Trigonal Ba3La6Fe2Co from first principles

This crystal was derived from BaLa2Co (P-3m1) by replacing 66.7% of the Co by Cu in an ordered pattern, then replacing Cu by Fe.

r2SCAN: meta-GGA DFT, gave the structure
HSE06: hybrid DFT, relaxed for itself
PBEsol: plane-wave DFT, relaxed for itself

Computing times, on virtual CPUs of a shared AMD EPYC server
Method | k-points | One run
r2SCAN | 5×5×4 | 2.1 min on 1 CPU
PBEsol | 5×5×4 | 58 s on 1 CPU
r2SCAN (second run) | 5×5×4 | 2.1 min on 1 CPU
HSE06 | 5×5×4 | 98 s on 8 CPUs
One run is the wall time to compute the 12-atom cell from scratch, at fixed geometry with those k-points, plus any analysis of its bands, orbitals and charges, which differs between methods.

The properties listed below are for a state with no moment on Co or Fe. HSE06 tends to make a metal's bands too wide and its moments too large, so a GGA is often nearer to measurement. The density of states is a broadened average over interpolated bands, and can be 20% or more from the value at the Fermi level itself.

The crystal is trigonal (P-31m). Its primitive cell in extended XYZ format, in Å:
12
Lattice="6.2176 3.5898 0 -6.2176 3.5898 0 0 0 9.7606" pbc="T T T"
Fe 0 0 4.88
Fe 2.073 3.59 4.88
Co -2.073 3.59 4.88
Ba 0 0 0
Ba -2.073 3.59 0
Ba 2.073 3.59 0
La 0.033 2.374 3.482
La 4.145 2.431 3.482
La 2.04 5.964 3.482
La 2.04 1.215 6.279
La 0.033 4.805 6.279
La 4.145 4.749 6.279

Property | Method and value
Formation energy (eV/atom) | r2SCAN gives 0.240, HSE06 gives 0.398, PBEsol gives 0.084
Volume per atom (Å³) | r2SCAN gives 36.31, HSE06 gives 37.07, PBEsol gives 33.66
Bulk modulus (GPa) | PBEsol gives 22
Density of states within 0.4 eV of E_F (states/eV per atom) | r2SCAN gives 1.16, HSE06 gives 0.87, PBEsol gives 1.12
Shear modulus (GPa) | PBEsol gives 9
Debye temperature from elasticity (K) | PBEsol gives 131

It has no band gap in r2SCAN, and the states at the Fermi level are mainly La d and Ba d. It has none in HSE06 either.

At 0 K, PBEsol finds it unstable, with imaginary vibration at the zone centre (down to 62i cm⁻¹). In r2SCAN it is unstable against its elements.